Relaxed structures: Ni3Fe

In Ni3Fe, one Ni atom in 24 (next to 12 Ni) was replaced by Li or Mn. All runs used one cell of 32 atoms, in which the atoms and the lattice relaxed.

Ni3Fe (P4/mmm), spin-polarized, relaxed in r2SCAN:
{"group": "P4/mmm", "cell": {"a": 2.48, "c": 7.051}, "sites": [["Fe", "1a", 0, 0, 0], ["Ni", "1b", 0, 0, 0.5], ["Ni", "2h", 0.5, 0.5, 0.2544]]}

Li substituting for Ni (next to 12 Ni) in Ni3Fe (P4/mmm), 1 in 24, spin-polarized, relaxed in r2SCAN:
{"group": "I4/mmm", "cell": {"a": 7.032, "c": 14.043}, "sites": [["Fe", "4d", 0, 0.5, 0.25], ["Fe", "4e", 0, 0, 0.2475], ["Fe", "8f", 0.25, 0.25, 0.25], ["Li", "2a", 0, 0, 0], ["Ni", "2b", 0, 0, 0.5], ["Ni", "4c", 0, 0.5, 0], ["Ni", "8h", 0.2475, 0.2475, 0.5], ["Ni", "16n", 0, 0.2495, 0.3767], ["Ni", "16n", 0, 0.2539, 0.1227]]}

Li substituting for Ni (next to 12 Ni) in Ni3Fe (P4/mmm), 1 in 24, spin-polarized, relaxed in PBEsol:
{"group": "I4/mmm", "cell": {"a": 6.968, "c": 13.95}, "sites": [["Fe", "4d", 0, 0.5, 0.25], ["Fe", "4e", 0, 0, 0.2478], ["Fe", "8f", 0.25, 0.25, 0.25], ["Li", "2a", 0, 0, 0], ["Ni", "2b", 0, 0, 0.5], ["Ni", "4c", 0, 0.5, 0], ["Ni", "8h", 0.2479, 0.2479, 0.5], ["Ni", "16n", 0, 0.2495, 0.3751], ["Ni", "16n", 0, 0.2527, 0.1244]]}

Mn substituting for Ni (next to 12 Ni) in Ni3Fe (P4/mmm), 1 in 24, spin-polarized, relaxed in r2SCAN:
{"group": "I4/mmm", "cell": {"a": 7.046, "c": 14.096}, "sites": [["Fe", "4d", 0, 0.5, 0.25], ["Fe", "4e", 0, 0, 0.2478], ["Fe", "8f", 0.25, 0.25, 0.25], ["Mn", "2a", 0, 0, 0], ["Ni", "2b", 0, 0, 0.5], ["Ni", "4c", 0, 0.5, 0], ["Ni", "8h", 0.2474, 0.2474, 0.5], ["Ni", "16n", 0, 0.2498, 0.3768], ["Ni", "16n", 0, 0.2561, 0.1236]]}

Mn substituting for Ni (next to 12 Ni) in Ni3Fe (P4/mmm), 1 in 24, spin-polarized, relaxed in PBEsol:
{"group": "I4/mmm", "cell": {"a": 6.977, "c": 13.998}, "sites": [["Fe", "4d", 0, 0.5, 0.25], ["Fe", "4e", 0, 0, 0.2486], ["Fe", "8f", 0.25, 0.25, 0.25], ["Mn", "2a", 0, 0, 0], ["Ni", "2b", 0, 0, 0.5], ["Ni", "4c", 0, 0.5, 0], ["Ni", "8h", 0.2487, 0.2487, 0.5], ["Ni", "16n", 0, 0.2495, 0.3754], ["Ni", "16n", 0, 0.2533, 0.1248]]}
